Relaxed structures: Al2Cu

One point defect at a time was put into Al2Cu: Cu-on-Al antisite; Cu vacancy; Cu interstitial. The perfect cell has 27 atoms. Its lattice was held, and the atoms relaxed.

A neutral Cu-on-Al antisite in Al2Cu (P-3m1), 27-atom cell, relaxed in PBE (VASP):
{"group": "R3m", "cell": {"a": 8.576, "c": 18.769}, "sites": [["Al", "3a", 0, 0, 0.4498], ["Al", "3a", 0, 0, 0.7826], ["Al", "9b", 0.2199, 0.1099, 0.9956], ["Al", "9b", 0.2209, 0.1105, 0.3283], ["Al", "9b", 0.2213, 0.4426, 0.3288], ["Al", "18c", 0.0002, 0.3287, 0.1166], ["Cu", "3a", 0, 0, 0.1094], ["Cu", "9b", 0.109, 0.218, 0.2223], ["Cu", "9b", 0.1107, 0.2214, 0.8889], ["Cu", "9b", 0.1107, 0.5553, 0.2223]]}

A neutral Cu vacancy in Al2Cu (P-3m1), 27-atom cell, relaxed in PBE (VASP):
{"group": "R-3m", "cell": {"a": 8.576, "c": 18.769}, "sites": [["Al", "18h", 0.1079, 0.2158, 0.1028], ["Al", "18h", 0.1094, 0.5547, 0.1073], ["Al", "18h", 0.1105, 0.5552, 0.4388], ["Cu", "6c", 0, 0, 0.3345], ["Cu", "18f", 0, 0.3392, 0]]}

A neutral Cu interstitial in Al2Cu (P-3m1), 27-atom cell, relaxed in PBE (VASP):
{"group": "R-3m", "cell": {"a": 8.576, "c": 18.769}, "sites": [["Al", "18h", 0.0826, 0.5413, 0.5938], ["Al", "18h", 0.1081, 0.554, 0.9387], ["Al", "18h", 0.1097, 0.2195, 0.609], ["Cu", "3a", 0, 0, 0], ["Cu", "3b", 0, 0, 0.5], ["Cu", "6c", 0, 0, 0.1686], ["Cu", "18g", 0, 0.3094, 0.5]]}
